Li2BeSiTe4 (P1)

Li2BeSiTe4 was derived from Li2BeSiTe4 (I-4) by rearranging the Li and Si atoms into a pattern of space group P1.

Method
Structure relaxed by PBEsol in the program GPAW. Also run on that structure: the hybrid HSE06 (VASP).

Computing times, on virtual CPUs of a shared Intel Xeon server
Method | k-points | One run
PBEsol (GPAW) | 4×4×3 | 3.2 min on 2 CPUs
HSE12s (VASP) | 2×2×2 | not given
HSE06 (VASP) | 2×2×2 | not given
One run is the wall time to compute the 16-atom cell from scratch, at fixed geometry with those k-points, plus any analysis of its bands, orbitals and charges, which differs between methods. Semilocal runs correct the energies, forces and stresses of HSE12s (VASP) and HSE06 (VASP) for a coarse k-mesh, and a single run's time leaves them out.

An atom moved by 0.9 Å as the cell relaxed, so its bonds may not be those that it was built with. Spin-orbit coupling is left out of the properties listed below, though the crystal holds Te. The HSE06 k-mesh is coarse, which can put its gap about 0.1 eV off.

Properties
Property | Method and value
Band gap (eV) | PBEsol gives 0.51, HSE06 gives 1.19
Formation energy (eV/atom) | PBEsol gives −0.356
Volume per atom (Å³) | PBEsol gives 28.25
Harmonic-mean electron mass (m_e) | PBEsol gives 0.487, HSE06 gives 0.508

In PBEsol the gap is indirect; the valence edge is mainly Te p; the conduction edge is mainly Te p and Si s. r2SCAN in the program VASP has no result, as its relaxation didn't settle in 14 steps. The machine-learned potential SevenNet-0 has no result, as it relaxes the crystal to another structure.

Stability
In PBEsol another ordering, of space group C2, lies 117 meV/atom lower.

Structure
The crystal is triclinic (P1). Its primitive cell in extended XYZ format, in Å:
16
Lattice="-3.2303 3.0128 -5.8431 2.9612 -3.1962 -5.7872 -6.2631 -6.2834 -0.2592" pbc="T T T"
Li 2.732 -2.985 -5.837
Li -6.21 -3.353 -2.954
Li -0.214 -3.257 -3.06
Li -3.348 -6.354 -3.036
Si -3.128 -3.393 -6.032
Si -3.005 -0.324 -3.126
Be -5.969 -5.965 -5.44
Be -0.661 -5.993 -6.331
Te 1.262 -1.505 -4.243
Te -4.529 -1.619 -4.763
Te -4.504 -4.702 -1.389
Te -1.664 -1.994 -7.603
Te -1.744 -4.827 -4.544
Te -1.715 1.427 -4.449
Te -4.85 -4.761 -7.26
Te -1.718 -1.688 -1.474